Relaxed structures: MgZn3Si4As8

In MgZn3Si4As8, every Si atom was replaced by Ge or Sn. Each began in the structure of MgZn3Si4As8, and the atoms and the lattice relaxed within its symmetry.

MgZn3Si4As8 (P1), relaxed in HSE06:
16
Lattice="6.7934 0.0017 -0.0042 0.0023 8.0086 -0.0039 -0.0041 -0.0031 6.5158" pbc="T T T"
Zn 0.618 1.002 0.077
Zn 4.007 3.014 0.078
Si 0.516 4.989 0.078
Si 3.883 6.996 0.073
As 0.51 4.895 2.443
As 3.765 7.067 2.437
As 0.675 1.117 2.555
As 4.056 2.96 2.563
Si 2.892 1.044 3.324
Si 6.298 2.994 3.321
Zn 2.793 4.97 3.346
Mg 6.183 7.029 3.325
As 2.921 0.952 5.709
As 6.311 3.044 5.705
As 2.759 5.047 5.823
As 6.15 6.94 5.916

MgZn3Si4As8 (P1), relaxed in r2SCAN+rVV10:
16
Lattice="6.7562 0.0014 -0.0052 0.0019 7.9502 -0.0044 -0.005 -0.0035 6.4852" pbc="T T T"
Zn 0.614 0.999 0.079
Zn 3.984 2.991 0.079
Si 0.52 4.949 0.079
Si 3.866 6.945 0.074
As 0.522 4.865 2.438
As 3.74 7.003 2.431
As 0.663 1.104 2.529
As 4.025 2.951 2.537
Si 2.869 1.039 3.308
Si 6.258 2.973 3.304
Zn 2.781 4.929 3.333
Mg 6.146 6.977 3.311
As 2.895 0.957 5.689
As 6.264 3.01 5.683
As 2.754 4.996 5.783
As 6.127 6.901 5.886

MgZn3Ge4As8 (P1), relaxed in PBEsol:
16
Lattice="6.91 0.0004 -0.004 0.0008 8.0456 -0.0048 -0.0038 -0.0039 6.5946" pbc="T T T"
Zn 0.631 1.016 0.078
Zn 4.077 3.023 0.076
Ge 0.554 5.002 0.08
Ge 3.967 7.026 0.074
As 0.649 1.066 2.524
As 4.087 3.047 2.533
As 0.58 4.964 2.524
As 3.851 7.043 2.516
Ge 2.918 1.067 3.367
Ge 6.385 3.002 3.36
Zn 2.841 4.989 3.385
Mg 6.274 7.053 3.372
As 2.919 1.02 5.831
As 6.364 2.991 5.822
As 2.857 4.998 5.833
As 6.306 7.035 5.959

MgZn3Ge4As8 (P1), relaxed in r2SCAN:
16
Lattice="6.9204 0.0009 -0.0034 0.0013 8.0703 -0.0033 -0.0032 -0.0026 6.6124" pbc="T T T"
Zn 0.628 1.019 0.081
Zn 4.08 3.032 0.077
Ge 0.55 5.021 0.082
Ge 3.972 7.049 0.078
As 0.651 1.075 2.542
As 4.096 3.044 2.55
As 0.571 4.973 2.525
As 3.871 7.074 2.519
Ge 2.924 1.063 3.377
Ge 6.396 3.013 3.372
Zn 2.846 5.01 3.392
Mg 6.295 7.074 3.382
As 2.928 1.014 5.84
As 6.381 3.014 5.833
As 2.854 5.027 5.858
As 6.309 7.049 5.972

MgZn3Ge4As8 (P1), relaxed in r2SCAN+rVV10:
16
Lattice="6.8929 0.0005 -0.0038 0.001 8.038 -0.0035 -0.0036 -0.0028 6.5894" pbc="T T T"
Zn 0.625 1.014 0.08
Zn 4.063 3.02 0.077
Ge 0.548 4.999 0.082
Ge 3.956 7.02 0.077
As 0.648 1.069 2.53
As 4.079 3.035 2.538
As 0.57 4.955 2.517
As 3.853 7.044 2.511
Ge 2.912 1.061 3.365
Ge 6.369 3 3.36
Zn 2.836 4.989 3.382
Mg 6.268 7.045 3.37
As 2.915 1.011 5.821
As 6.353 2.998 5.813
As 2.843 5.004 5.836
As 6.284 7.022 5.949

MgZn3Sn4As8 (P1), relaxed in PBEsol:
16
Lattice="7.2108 0.0012 -0.0022 0.0018 8.3049 -0.0034 -0.0021 -0.0027 6.8423" pbc="T T T"
Zn 0.649 1.069 0.081
Zn 4.24 3.12 0.079
Sn 0.614 5.158 0.083
Sn 4.175 7.265 0.079
As 0.594 1.009 2.53
As 4.185 3.229 2.544
As 0.691 5.217 2.703
As 4.107 7.162 2.699
Sn 3.008 1.085 3.498
Sn 6.624 3.11 3.493
Zn 2.979 5.141 3.51
Mg 6.561 7.272 3.507
As 3.065 5.071 5.969
As 2.968 1.156 6.134
As 6.56 2.998 6.127
As 6.666 7.368 6.105

MgZn3Sn4As8 (P1), relaxed in r2SCAN:
16
Lattice="7.228 0.0008 -0.0009 0.0013 8.3404 -0.0018 -0.0008 -0.0014 6.8676" pbc="T T T"
Zn 0.642 1.068 0.084
Zn 4.245 3.132 0.08
Sn 0.611 5.183 0.086
Sn 4.184 7.296 0.084
As 0.597 1.021 2.552
As 4.198 3.231 2.565
As 0.683 5.232 2.707
As 4.131 7.207 2.705
Sn 3.016 1.086 3.512
Sn 6.64 3.124 3.51
Zn 2.99 5.173 3.521
Mg 6.59 7.301 3.519
As 3.065 5.107 6.001
As 6.582 3.024 6.145
As 6.674 7.387 6.124
As 2.979 1.148 6.15

MgZn3Sn4As8 (P1), relaxed in r2SCAN+rVV10:
16
Lattice="7.1968 0.0007 -0.001 0.0011 8.3031 -0.0019 -0.001 -0.0014 6.8415" pbc="T T T"
Zn 0.641 1.063 0.083
Zn 4.227 3.118 0.081
Sn 0.609 5.158 0.085
Sn 4.166 7.263 0.084
As 0.593 1.013 2.539
As 4.178 3.221 2.552
As 0.682 5.211 2.698
As 4.111 7.173 2.696
Sn 3.003 1.083 3.499
Sn 6.611 3.11 3.498
Zn 2.977 5.148 3.51
Mg 6.559 7.268 3.506
As 3.054 5.081 5.976
As 2.965 1.147 6.128
As 6.552 3.006 6.123
As 6.648 7.356 6.099

MgZn3Ge4As8 (P1), held on the lattice of MgZn3Si4As8, relaxed in HSE06:
16
Lattice="6.7926 0.0025 -0.0039 0.0031 8.0075 -0.0036 -0.0038 -0.0029 6.5154" pbc="T T T"
Zn 0.613 1.003 0.075
Zn 4.003 3.011 0.077
Ge 0.538 4.983 0.078
Ge 3.901 6.994 0.073
As 0.63 1.068 2.51
As 4.013 3.016 2.518
As 0.545 4.938 2.486
As 3.798 7.025 2.48
Ge 2.874 1.055 3.327
Ge 6.277 2.991 3.324
Zn 2.799 4.975 3.345
Mg 6.183 7.024 3.328
As 6.275 2.996 5.746
As 2.887 0.999 5.751
As 2.806 4.995 5.78
As 6.198 6.988 5.876

MgZn3Ge4As8 (P1), held on the lattice of MgZn3Si4As8, relaxed in PBEsol:
16
Lattice="6.7669 0.0012 -0.0055 0.0017 7.9516 -0.0056 -0.0053 -0.0045 6.4853" pbc="T T T"
Zn 0.62 0.996 0.073
Zn 3.994 2.988 0.075
Ge 0.548 4.938 0.078
Ge 3.892 6.944 0.07
As 0.619 1.05 2.478
As 3.989 3.021 2.485
As 0.558 4.912 2.487
As 3.761 6.962 2.474
Ge 2.855 1.061 3.312
Ge 6.246 2.968 3.305
Zn 2.783 4.934 3.332
Mg 6.139 6.974 3.312
As 2.867 1.01 5.736
As 6.239 2.947 5.728
As 2.812 4.935 5.734
As 6.19 6.95 5.85

MgZn3Ge4As8 (P1), held on the lattice of MgZn3Si4As8, relaxed in r2SCAN:
16
Lattice="6.7805 0.0016 -0.006 0.0021 7.9787 -0.0048 -0.0058 -0.0038 6.5035" pbc="T T T"
Zn 0.616 1.001 0.077
Zn 3.998 2.999 0.075
Ge 0.544 4.96 0.079
Ge 3.898 6.97 0.073
As 0.622 1.059 2.495
As 3.999 3.017 2.501
As 0.551 4.921 2.486
As 3.783 6.993 2.478
Ge 2.861 1.055 3.321
Ge 6.259 2.979 3.316
Zn 2.79 4.956 3.338
Mg 6.165 6.995 3.321
As 2.874 1.005 5.746
As 6.255 2.972 5.738
As 2.809 4.966 5.757
As 6.194 6.968 5.863

MgZn3Ge4As8 (P1), held on the lattice of MgZn3Si4As8, relaxed in r2SCAN+rVV10:
16
Lattice="6.756 0.0016 -0.0057 0.0021 7.9498 -0.005 -0.0055 -0.004 6.4841" pbc="T T T"
Zn 0.612 0.996 0.076
Zn 3.982 2.988 0.076
Ge 0.542 4.941 0.079
Ge 3.883 6.944 0.072
As 0.62 1.054 2.485
As 3.985 3.009 2.492
As 0.552 4.905 2.48
As 3.769 6.966 2.47
Ge 2.852 1.054 3.312
Ge 6.237 2.968 3.307
Zn 2.783 4.937 3.33
Mg 6.143 6.971 3.311
As 2.862 1.003 5.729
As 6.231 2.958 5.722
As 2.8 4.945 5.739
As 6.172 6.943 5.845
